Computed properties of In2Al6As7Bi (P3m1)

In2Al6As7Bi was derived from In2Al6As7Sb (P3m1; itself made from AlAs by substitution) by replacing Sb by Bi.

Structure relaxed by r2SCAN in the program VASP. Relaxed separately: PBEsol (VASP), the machine-learned potential PET-OMat-S and SCAN+rVV10 (VASP).

Computing times, on virtual CPUs of a shared Intel Xeon server
Method | k-points | One run
r2SCAN (VASP) | 9×9×1 | not given
r2SCAN (GPAW) | 9×9×1 | 9.1 min on 8 CPUs
PBEsol (VASP) | 9×9×1 | not given
rSCAN (GPAW) | 9×9×1 | 9.7 min on 2 CPUs
SCAN+rVV10 (VASP) | 9×9×1 | not given
HSE06 (VASP) | 8×8×1 | not given
PET-OMat-S | n/a | under 1 s on 1 CPU
One run is the wall time to compute the 16-atom cell from scratch, at fixed geometry with those k-points, plus any analysis of its bands, orbitals and charges, which differs between methods. HSE06 (VASP) takes its exact exchange from every second k-point along each axis.

A machine-learned potential finds that this structure, once disturbed, distorts and gains at least 11 meV per atom. SCAN+rVV10 is the meta-GGA SCAN with nonlocal correlation for dispersion forces. The density of states is a broadened average over interpolated bands, and can be 20% or more from the value at the Fermi level itself.

The crystal is trigonal (P3m1). Its primitive cell in extended XYZ format, in Å:
16
Lattice="4.1099 0 0 -2.0549 3.5593 0 0 0 27.5306" pbc="T T T"
Al 2.055 1.186 0.019
Al 0 0 3.275
Al 2.055 1.186 6.529
Al 0 0 9.766
Al 2.055 1.186 21.036
Al 0 0 24.294
As 2.055 1.186 2.493
As 0 0 5.752
As 2.055 1.186 9.013
As 2.055 1.186 16.594
As 0 0 20.261
As 2.055 1.186 23.507
As 0 0 26.765
In 2.055 1.186 13.986
In 0 0 17.615
Bi 0 0 12.512

Formation energy (eV/atom): r2SCAN gives −0.444, PBEsol gives −0.271, PET-OMat-S gives −0.317, SCAN+rVV10 gives −0.395
Volume per atom (Å³): r2SCAN gives 25.17, PBEsol gives 25.10, PET-OMat-S gives 25.89, SCAN+rVV10 gives 24.89
Bulk modulus (GPa): PET-OMat-S gives 57
Density of states within 0.4 eV of E_F (states/eV per atom): r2SCAN gives 0.14, PBEsol gives 0.16, SCAN+rVV10 gives 0.13

It has no band gap in r2SCAN.

At 0 K, PET-OMat-S finds a vibration that is very soft or unstable.